Relaxed structures: NaN3

Hydrostatic pressure was applied to NaN3. The atoms and the lattice relaxed at each pressure.

NaN3 (R-3m), at 1.5 GPa, relaxed in r2SCAN (VASP):
{"group": "R-3m", "cell": {"a": 3.503, "c": 15.247}, "sites": [["N", "3b", 0, 0, 0.5], ["N", "6c", 0, 0, 0.4228], ["Na", "3a", 0, 0, 0]]}

NaN3 (R-3m), at 1.5 GPa, relaxed in PBEsol (VASP):
{"group": "R-3m", "cell": {"a": 3.539, "c": 15.238}, "sites": [["N", "3b", 0, 0, 0.5], ["N", "6c", 0, 0, 0.4225], ["Na", "3a", 0, 0, 0]]}

NaN3 (R-3m), at 3 GPa, relaxed in r2SCAN (VASP):
{"group": "R-3m", "cell": {"a": 3.432, "c": 15.23}, "sites": [["N", "3b", 0, 0, 0.5], ["N", "6c", 0, 0, 0.4228], ["Na", "3a", 0, 0, 0]]}

NaN3 (R-3m), at 6 GPa, relaxed in r2SCAN (VASP):
{"group": "R-3m", "cell": {"a": 3.33, "c": 15.209}, "sites": [["N", "3b", 0, 0, 0.5], ["N", "6c", 0, 0, 0.4228], ["Na", "3a", 0, 0, 0]]}
